Relaxed structures: ScGaO3

In ScGaO3, every Ga atom was replaced by Al or In. Each began in the structure of ScGaO3, and the atoms and the lattice relaxed within its symmetry.

ScAlO3 (C2/m), relaxed in PBE (VASP):
{"group": "C2/m", "cell": {"a": 12.746, "b": 3.139, "c": 5.892, "beta": 101.78}, "sites": [["Al", "4i", 0.0887, 0, 0.79], ["O", "4i", 0.017, 0.5, 0.7467], ["O", "4i", 0.1529, 0, 0.087], ["O", "4i", 0.1712, 0, 0.5759], ["Sc", "4i", 0.1536, 0.5, 0.3107]]}

ScInO3 (C2/m), held on the lattice of ScGaO3, relaxed in PBE (VASP):
{"group": "C2/m", "cell": {"a": 12.976, "b": 3.198, "c": 6.013, "beta": 102.39}, "sites": [["In", "4i", 0.0926, 0, 0.8], ["O", "4i", 0.0056, 0.5, 0.2474], ["O", "4i", 0.1718, 0, 0.5462], ["O", "4i", 0.1835, 0, 0.1157], ["Sc", "4i", 0.1646, 0.5, 0.313]]}
